Relaxed structures: Sc5Co2Au

In Sc5Co2Au, one Au atom in 4 was replaced by Li, Ni or Cu. All runs used one cell of 32 atoms, in which the atoms and the lattice relaxed.

Sc5Co2Au (Fmmm), relaxed in r2SCAN:
{"group": "Fmmm", "cell": {"a": 9.682, "b": 9.696, "c": 12.893}, "sites": [["Au", "8f", 0.25, 0.25, 0.25], ["Co", "8g", 0.1192, 0, 0.5], ["Co", "8h", 0, 0.1197, 0], ["Sc", "8e", 0.25, 0.25, 0], ["Sc", "16m", 0, 0.1735, 0.3622], ["Sc", "16n", 0.1734, 0, 0.1377]]}

Sc5Co2Au (Fmmm), relaxed in PBEsol:
{"group": "Fmmm", "cell": {"a": 9.672, "b": 9.702, "c": 12.473}, "sites": [["Au", "8f", 0.25, 0.25, 0.25], ["Co", "8g", 0.1275, 0, 0.5], ["Co", "8h", 0, 0.1282, 0], ["Sc", "8e", 0.25, 0.25, 0], ["Sc", "16m", 0, 0.1674, 0.3627], ["Sc", "16n", 0.1673, 0, 0.137]]}

Sc5Co2Au (Fmmm), relaxed in r2SCAN+rVV10:
{"group": "Fmmm", "cell": {"a": 9.661, "b": 9.677, "c": 12.791}, "sites": [["Au", "8f", 0.25, 0.25, 0.25], ["Co", "8g", 0.1205, 0, 0.5], ["Co", "8h", 0, 0.121, 0], ["Sc", "8e", 0.25, 0.25, 0], ["Sc", "16m", 0, 0.1722, 0.3618], ["Sc", "16n", 0.1721, 0, 0.1381]]}

Sc5Co2Au (Fmmm), relaxed in HSE06:
{"group": "Fmmm", "cell": {"a": 9.707, "b": 9.75, "c": 12.781}, "sites": [["Au", "8f", 0.25, 0.25, 0.25], ["Co", "8g", 0.123, 0, 0.5], ["Co", "8h", 0, 0.1239, 0], ["Sc", "8e", 0.25, 0.25, 0], ["Sc", "16m", 0, 0.1728, 0.3632], ["Sc", "16n", 0.1728, 0, 0.1366]]}

Li substituting for Au in Sc5Co2Au (Fmmm), 1 in 4, relaxed in r2SCAN:
{"group": "C222", "cell": {"a": 9.95, "b": 12.282, "c": 9.923}, "sites": [["Au", "2b", 0, 0.5, 0], ["Au", "2c", 0, 0.5, 0.5], ["Au", "2d", 0, 0, 0.5], ["Co", "4k", 0.25, 0.25, 0.1121], ["Co", "4k", 0.25, 0.25, 0.3823], ["Co", "8l", 0.1149, 0.2453, 0.7528], ["Li", "2a", 0, 0, 0], ["Sc", "4g", 0, 0.246, 0], ["Sc", "4h", 0, 0.2494, 0.5], ["Sc", "8l", 0.0846, 0.3843, 0.2496], ["Sc", "8l", 0.094, 0.1133, 0.257], ["Sc", "8l", 0.2405, 0.3853, 0.9089], ["Sc", "8l", 0.2478, 0.3856, 0.587]]}

Li substituting for Au in Sc5Co2Au (Fmmm), 1 in 4, relaxed in PBEsol:
{"group": "C222", "cell": {"a": 9.847, "b": 12.179, "c": 9.815}, "sites": [["Au", "2b", 0, 0.5, 0], ["Au", "2c", 0, 0.5, 0.5], ["Au", "2d", 0, 0, 0.5], ["Co", "4k", 0.25, 0.25, 0.1131], ["Co", "4k", 0.25, 0.25, 0.3827], ["Co", "8l", 0.1151, 0.2455, 0.7522], ["Li", "2a", 0, 0, 0], ["Sc", "4g", 0, 0.2464, 0], ["Sc", "4h", 0, 0.2491, 0.5], ["Sc", "8l", 0.0845, 0.3846, 0.2498], ["Sc", "8l", 0.0933, 0.1132, 0.2566], ["Sc", "8l", 0.2411, 0.3853, 0.9096], ["Sc", "8l", 0.2478, 0.3859, 0.5869]]}

Li substituting for Au in Sc5Co2Au (Fmmm), 1 in 4, relaxed in r2SCAN+rVV10:
{"group": "C222", "cell": {"a": 9.92, "b": 12.211, "c": 9.893}, "sites": [["Au", "2b", 0, 0.5, 0], ["Au", "2c", 0, 0.5, 0.5], ["Au", "2d", 0, 0, 0.5], ["Co", "4k", 0.25, 0.25, 0.112], ["Co", "4k", 0.25, 0.25, 0.3822], ["Co", "8l", 0.1149, 0.2451, 0.7528], ["Li", "2a", 0, 0, 0], ["Sc", "4g", 0, 0.2461, 0], ["Sc", "4h", 0, 0.2491, 0.5], ["Sc", "8l", 0.0848, 0.3848, 0.2497], ["Sc", "8l", 0.0942, 0.1125, 0.2568], ["Sc", "8l", 0.2407, 0.386, 0.9086], ["Sc", "8l", 0.2477, 0.3862, 0.5873]]}

Li substituting for Au in Sc5Co2Au (Fmmm), 1 in 4, relaxed in HSE06:
{"group": "C222", "cell": {"a": 9.948, "b": 12.306, "c": 9.931}, "sites": [["Au", "2b", 0, 0.5, 0], ["Au", "2c", 0, 0.5, 0.5], ["Au", "2d", 0, 0, 0.5], ["Co", "4k", 0.25, 0.25, 0.1027], ["Co", "4k", 0.25, 0.25, 0.3793], ["Co", "8l", 0.1125, 0.2426, 0.7585], ["Li", "2a", 0, 0, 0], ["Sc", "4g", 0, 0.2424, 0], ["Sc", "4h", 0, 0.2468, 0.5], ["Sc", "8l", 0.082, 0.3813, 0.2496], ["Sc", "8l", 0.0981, 0.1128, 0.2566], ["Sc", "8l", 0.2377, 0.3859, 0.9055], ["Sc", "8l", 0.2457, 0.3839, 0.5861]]}

Ni substituting for Au in Sc5Co2Au (Fmmm), 1 in 4, relaxed in r2SCAN:
{"group": "C222", "cell": {"a": 9.594, "b": 13.022, "c": 9.591}, "sites": [["Au", "2b", 0, 0.5, 0], ["Au", "2c", 0, 0.5, 0.5], ["Au", "2d", 0, 0, 0.5], ["Co", "4k", 0.25, 0.25, 0.1308], ["Co", "4k", 0.25, 0.25, 0.3663], ["Co", "8l", 0.1322, 0.2499, 0.7523], ["Ni", "2a", 0, 0, 0], ["Sc", "4g", 0, 0.2563, 0], ["Sc", "4h", 0, 0.2474, 0.5], ["Sc", "8l", 0.0722, 0.1104, 0.2424], ["Sc", "8l", 0.077, 0.389, 0.2515], ["Sc", "8l", 0.2407, 0.1089, 0.9268], ["Sc", "8l", 0.25, 0.3875, 0.5757]]}

Ni substituting for Au in Sc5Co2Au (Fmmm), 1 in 4, relaxed in PBEsol:
{"group": "C222", "cell": {"a": 9.56, "b": 12.698, "c": 9.553}, "sites": [["Au", "2b", 0, 0.5, 0], ["Au", "2c", 0, 0.5, 0.5], ["Au", "2d", 0, 0, 0.5], ["Co", "4k", 0.25, 0.25, 0.125], ["Co", "4k", 0.25, 0.25, 0.3719], ["Co", "8l", 0.1266, 0.2504, 0.7521], ["Ni", "2a", 0, 0, 0], ["Sc", "4g", 0, 0.2562, 0], ["Sc", "4h", 0, 0.2477, 0.5], ["Sc", "8l", 0.0758, 0.111, 0.2425], ["Sc", "8l", 0.0813, 0.3887, 0.2514], ["Sc", "8l", 0.2409, 0.1095, 0.9229], ["Sc", "8l", 0.25, 0.1129, 0.5797]]}

Ni substituting for Au in Sc5Co2Au (Fmmm), 1 in 4, relaxed in r2SCAN+rVV10:
{"group": "C222", "cell": {"a": 9.569, "b": 12.944, "c": 9.566}, "sites": [["Au", "2b", 0, 0.5, 0], ["Au", "2c", 0, 0.5, 0.5], ["Au", "2d", 0, 0, 0.5], ["Co", "4k", 0.25, 0.25, 0.1299], ["Co", "4k", 0.25, 0.25, 0.3668], ["Co", "8l", 0.1314, 0.25, 0.7523], ["Ni", "2a", 0, 0, 0], ["Sc", "4g", 0, 0.2562, 0], ["Sc", "4h", 0, 0.2475, 0.5], ["Sc", "8l", 0.073, 0.1101, 0.2425], ["Sc", "8l", 0.0778, 0.3894, 0.2515], ["Sc", "8l", 0.2409, 0.1085, 0.9259], ["Sc", "8l", 0.25, 0.3878, 0.5765]]}

Ni substituting for Au in Sc5Co2Au (Fmmm), 1 in 4, relaxed in HSE06:
{"group": "C222", "cell": {"a": 9.67, "b": 12.821, "c": 9.648}, "sites": [["Au", "2b", 0, 0.5, 0], ["Au", "2c", 0, 0.5, 0.5], ["Au", "2d", 0, 0, 0.5], ["Co", "4k", 0.25, 0.25, 0.1095], ["Co", "4k", 0.25, 0.25, 0.3569], ["Co", "8l", 0.127, 0.2503, 0.7592], ["Ni", "2a", 0, 0, 0], ["Sc", "4g", 0, 0.2594, 0], ["Sc", "4h", 0, 0.2484, 0.5], ["Sc", "8l", 0.073, 0.1136, 0.2428], ["Sc", "8l", 0.0817, 0.3884, 0.2527], ["Sc", "8l", 0.2387, 0.1077, 0.9219], ["Sc", "8l", 0.2494, 0.1155, 0.5767]]}

Cu substituting for Au in Sc5Co2Au (Fmmm), 1 in 4, relaxed in r2SCAN:
{"group": "C222", "cell": {"a": 9.689, "b": 12.817, "c": 9.669}, "sites": [["Au", "2b", 0, 0.5, 0], ["Au", "2c", 0, 0.5, 0.5], ["Au", "2d", 0, 0, 0.5], ["Co", "4k", 0.25, 0.25, 0.127], ["Co", "4k", 0.25, 0.25, 0.3682], ["Co", "8l", 0.1288, 0.2494, 0.7523], ["Cu", "2a", 0, 0, 0], ["Sc", "4g", 0, 0.2514, 0], ["Sc", "4h", 0, 0.2489, 0.5], ["Sc", "8l", 0.0768, 0.1111, 0.2476], ["Sc", "8l", 0.0784, 0.3881, 0.2504], ["Sc", "8l", 0.2472, 0.1105, 0.9228], ["Sc", "8l", 0.2499, 0.3873, 0.5782]]}

Cu substituting for Au in Sc5Co2Au (Fmmm), 1 in 4, relaxed in PBEsol:
{"group": "C222", "cell": {"a": 9.703, "b": 12.375, "c": 9.676}, "sites": [["Au", "2b", 0, 0.5, 0], ["Au", "2c", 0, 0.5, 0.5], ["Au", "2d", 0, 0, 0.5], ["Co", "4k", 0.25, 0.25, 0.1198], ["Co", "4k", 0.25, 0.25, 0.3772], ["Co", "8l", 0.1208, 0.2492, 0.7517], ["Cu", "2a", 0, 0, 0], ["Sc", "4g", 0, 0.2499, 0], ["Sc", "4h", 0, 0.2486, 0.5], ["Sc", "8l", 0.0832, 0.1114, 0.2479], ["Sc", "8l", 0.0837, 0.3871, 0.2502], ["Sc", "8l", 0.2483, 0.1115, 0.917], ["Sc", "8l", 0.2495, 0.3868, 0.5839]]}

Cu substituting for Au in Sc5Co2Au (Fmmm), 1 in 4, relaxed in r2SCAN+rVV10:
{"group": "C222", "cell": {"a": 9.675, "b": 12.705, "c": 9.653}, "sites": [["Au", "2b", 0, 0.5, 0], ["Au", "2c", 0, 0.5, 0.5], ["Au", "2d", 0, 0, 0.5], ["Co", "4k", 0.25, 0.25, 0.1256], ["Co", "4k", 0.25, 0.25, 0.3696], ["Co", "8l", 0.1274, 0.2494, 0.7522], ["Cu", "2a", 0, 0, 0], ["Sc", "4g", 0, 0.2512, 0], ["Sc", "4h", 0, 0.2489, 0.5], ["Sc", "8l", 0.0781, 0.1107, 0.2476], ["Sc", "8l", 0.0797, 0.3884, 0.2504], ["Sc", "8l", 0.2474, 0.1101, 0.9215], ["Sc", "8l", 0.2499, 0.3876, 0.5795]]}

Cu substituting for Au in Sc5Co2Au (Fmmm), 1 in 4, relaxed in HSE06 (doubtful: this method may have relaxed the cell to another structure than the given one):
{"group": "C222", "cell": {"a": 9.847, "b": 12.43, "c": 9.811}, "sites": [["Au", "2b", 0, 0.5, 0], ["Au", "2c", 0, 0.5, 0.5], ["Au", "2d", 0, 0, 0.5], ["Co", "4k", 0.25, 0.25, 0.0998], ["Co", "4k", 0.25, 0.25, 0.3705], ["Co", "8l", 0.1185, 0.2481, 0.7623], ["Cu", "2a", 0, 0, 0], ["Sc", "4g", 0, 0.2477, 0], ["Sc", "4h", 0, 0.2491, 0.5], ["Sc", "8l", 0.0844, 0.3842, 0.25], ["Sc", "8l", 0.0865, 0.1138, 0.2503], ["Sc", "8l", 0.2493, 0.3913, 0.9113], ["Sc", "8l", 0.2497, 0.3839, 0.583]]}
